Relaxed structures: CdZnS2

Films of CdZnS2 with (10-10) faces were cut to different thicknesses. Each has the bulk's composition, and bare surfaces. Indices refer to the conventional cell of the ordered crystal (P63mc). The in-plane lattice was held at the bulk's, and all atoms relaxed.

CdZnS2 (P63mc), relaxed in PBE (Quantum ESPRESSO):
{"group": "P6_3mc", "cell": {"a": 4.011, "c": 13.238}, "sites": [["Cd", "2b", "1/3", "2/3", 0.2527], ["S", "2a", 0, 0, 0.1769], ["S", "2b", "1/3", "2/3", 0.4459], ["Zn", "2a", 0, 0, 0.4996]]}

The (10-10) surface of CdZnS2 (P63mc), 3.5 Å film, relaxed in PBE (Quantum ESPRESSO):
8
Lattice="4.0107 0 0 0 13.2383 0 0 0 15.3155" pbc="T T F"
S 2.005 10.925 6.283
Zn 2.005 13.097 6.918
S 0 0.968 7.024
Cd 0 9.76 7.134
Cd 0 3.141 8.181
S 0 7.587 8.292
Zn 2.005 6.478 8.397
S 2.005 4.306 9.033

The (10-10) surface of CdZnS2 (P63mc), 6.9 Å film, relaxed in PBE (Quantum ESPRESSO):
16
Lattice="4.0107 0 0 0 13.2383 0 0 0 18.7888" pbc="T T F"
S 0 0.749 6.33
Cd 0 3.027 7.099
S 2.005 10.821 7.241
Zn 2.005 13.129 7.235
S 2.005 4.398 7.718
Zn 2.005 6.548 8.479
Cd 0 10.098 8.491
S 0 7.492 9.088
S 2.005 0.873 9.7
Cd 2.005 3.479 10.298
Zn 0 13.168 10.31
S 0 11.017 11.07
S 0 4.202 11.548
Zn 0 6.51 11.553
Cd 2.005 9.647 11.69
S 2.005 7.368 12.459

The (10-10) surface of CdZnS2 (P63mc), 10.4 Å film, relaxed in PBE (Quantum ESPRESSO):
24
Lattice="4.0107 0 0 0 13.2383 0 0 0 22.262" pbc="T T F"
S 0 0.679 6.407
Cd 0 2.988 7.016
S 2.005 10.781 7.217
Zn 2.005 13.087 7.369
S 2.005 4.389 7.618
Zn 2.005 6.514 8.458
Cd 0 10.202 8.534
S 0 7.483 9.06
S 2.005 0.751 9.81
Cd 2.005 3.283 10.092
Zn 0 0.062 10.889
S 0 10.937 11.027
S 0 4.318 11.235
Zn 0 6.681 11.373
Cd 2.005 9.902 12.171
S 2.005 7.37 12.452
S 0 0.864 13.202
Cd 0 3.583 13.728
Zn 2.005 13.133 13.805
S 2.005 11.009 14.644
Zn 2.005 6.468 14.893
S 2.005 4.162 15.045
Cd 0 9.607 15.246
S 0 7.299 15.855
